Relaxed structures: HfTiP

In HfTiP, every P atom was replaced by As or Sb. Each began in the structure of HfTiP, and the atoms and the lattice relaxed within its symmetry.

HfTiAs (P-62m), relaxed in PBEsol (Quantum ESPRESSO):
{"group": "P-62m", "cell": {"a": 6.904, "c": 3.683}, "sites": [["As", "1a", 0, 0, 0], ["As", "2d", "1/3", "2/3", 0.5], ["Hf", "3f", 0, 0.4094, 0], ["Ti", "3g", 0, 0.7505, 0.5]]}

HfTiSb (P-62m), relaxed in PBEsol (Quantum ESPRESSO):
{"group": "P-62m", "cell": {"a": 7.243, "c": 3.887}, "sites": [["Hf", "3f", 0, 0.4082, 0], ["Sb", "1a", 0, 0, 0], ["Sb", "2d", "1/3", "2/3", 0.5], ["Ti", "3g", 0, 0.7483, 0.5]]}

HfTiAs (P-62m), held on the lattice of HfTiP, relaxed in r2SCAN (VASP):
{"group": "P-62m", "cell": {"a": 6.77, "c": 3.619}, "sites": [["As", "1a", 0, 0, 0], ["As", "2d", "1/3", "2/3", 0.5], ["Hf", "3f", 0, 0.4097, 0], ["Ti", "3g", 0, 0.7501, 0.5]]}

HfTiAs (P-62m), held on the lattice of HfTiP, relaxed in PBEsol (Quantum ESPRESSO):
{"group": "P-62m", "cell": {"a": 6.721, "c": 3.597}, "sites": [["As", "1a", 0, 0, 0], ["As", "2d", "1/3", "2/3", 0.5], ["Hf", "3f", 0, 0.4102, 0], ["Ti", "3g", 0, 0.7499, 0.5]]}
